Relaxed structures: BaCaN4

Shear strain was applied to BaCaN4 between [001] and [010]. The strain is the decrease of the right angle between them, in hundredths of a radian. Indices refer to the conventional cell of the ordered crystal (C2). Only the atoms relaxed in the strained cells.

BaCaN4 (C2), relaxed in PBEsol (VASP):
{"group": "C2", "cell": {"a": 6.594, "b": 4.113, "c": 6.86, "beta": 104.02}, "sites": [["Ba", "2a", 0, 0.0086, 0], ["Ca", "2b", 0, 0.5975, 0.5], ["N", "4c", 0.1956, 0.175, 0.6713], ["N", "4c", 0.2058, 0.4493, 0.231]]}

BaCaN4 (C2), +1.5% shear strain between [001] and [010], relaxed in r2SCAN (VASP):
6
Lattice="-0.8228 -2.0851 -3.2344 -0.7916 2.073 -3.2344 6.9314 0.052 -0.0006" pbc="T T T"
N 0.989 0.721 -5.196
N 0.465 -0.206 -4.571
Ba -0.819 -2.045 -3.246
Ca 2.655 0.423 -3.219
N 4.851 -0.164 -1.904
N 4.34 0.761 -1.271

BaCaN4 (C2), +1.5% shear strain between [001] and [010], relaxed in PBEsol (VASP):
6
Lattice="-0.8144 -2.0624 -3.1988 -0.7836 2.0505 -3.1988 6.8602 0.0514 -0.0003" pbc="T T T"
N 0.976 0.72 -5.145
N 0.456 -0.209 -4.518
Ba -0.81 -2.027 -3.21
Ca 2.627 0.42 -3.184
N 4.805 -0.167 -1.886
N 4.298 0.759 -1.251

BaCaN4 (C2), +3% shear strain between [001] and [010], relaxed in r2SCAN (VASP):
6
Lattice="-0.8383 -2.0912 -3.2344 -0.776 2.0669 -3.2344 6.9314 0.104 -0.0006" pbc="T T T"
N 0.996 0.721 -5.194
N 0.464 -0.207 -4.573
Ba -0.83 -2.051 -3.257
Ca 2.65 0.441 -3.204
N 4.851 -0.122 -1.909
N 4.346 0.801 -1.271

BaCaN4 (C2), +3% shear strain between [001] and [010], relaxed in PBEsol (VASP):
6
Lattice="-0.8298 -2.0684 -3.1988 -0.7681 2.0445 -3.1988 6.8602 0.1029 -0.0003" pbc="T T T"
N 0.981 0.72 -5.144
N 0.455 -0.21 -4.521
Ba -0.822 -2.033 -3.22
Ca 2.624 0.439 -3.169
N 4.805 -0.127 -1.889
N 4.305 0.798 -1.25

BaCaN4 (C2), +4.5% shear strain between [001] and [010], relaxed in r2SCAN (VASP):
6
Lattice="-0.8539 -2.0972 -3.2344 -0.7604 2.0609 -3.2344 6.9314 0.156 -0.0006" pbc="T T T"
N 1.002 0.721 -5.193
N 0.462 -0.207 -4.575
Ba -0.842 -2.056 -3.268
Ca 2.646 0.459 -3.188
N 4.851 -0.08 -1.914
N 4.353 0.841 -1.271

BaCaN4 (C2), +4.5% shear strain between [001] and [010], relaxed in PBEsol (VASP):
6
Lattice="-0.8453 -2.0744 -3.1988 -0.7527 2.0385 -3.1988 6.8602 0.1543 -0.0003" pbc="T T T"
N 0.986 0.719 -5.142
N 0.454 -0.211 -4.523
Ba -0.834 -2.038 -3.231
Ca 2.62 0.457 -3.154
N 4.806 -0.085 -1.894
N 4.312 0.838 -1.25
